AgLiTe (Pnma)

AgLiTe was modelled from NaLiTe (Pnma) by replacing Na by Ag.

VASP relaxed the cell in PBEsol, with PBE PAW potentials (Li_sv, Ag, Te), a 520 eV cutoff, Gaussian smearing of 0.1 eV. A copy was also relaxed with the machine-learned potential PET-OMat-S.

Computing times, on virtual CPUs of a shared server
Method | k-points | One run
PBEsol (VASP) | 4×7×4 | 3.4 min on 1 CPU
PET-OMat-S | n/a | under 1 s on 1 CPU
One run is the wall time to compute the 12-atom cell from scratch, at fixed geometry with those k-points, plus any analysis of its bands, orbitals and charges, which differs between methods.

A machine-learned potential finds that this structure, once disturbed, distorts and gains at least 36 meV per atom. Spin-orbit coupling is left out of the properties listed below, though the crystal holds Te. In PBEsol, the conduction edge lies off the points of symmetry and was only roughly located, which at times puts the electron mass 10% or more off.

The crystal is orthorhombic, Pnma (No. 62), with a = 7.137 Å, b = 4.240 Å, c = 8.391 Å. Its sites are Li 4c (0.148, 1/4, 0.447); Ag 4c (0.016, 1/4, 0.883); Te 4c (0.270, 1/4, 0.143).

Method | Band gap (eV) | Formation energy (eV/atom) | Volume per atom (Å³) | Harmonic-mean electron mass (m_e)
PBEsol | 0.41 | −0.457 | 21.16 | 0.314
PET-OMat-S | n/a | −0.504 | 24.32 | n/a

In PBEsol the gap is indirect; the valence edge is mainly Te p and Ag d; the conduction edge is mainly Ag s.

At 0 K, PET-OMat-S finds it unstable against strain.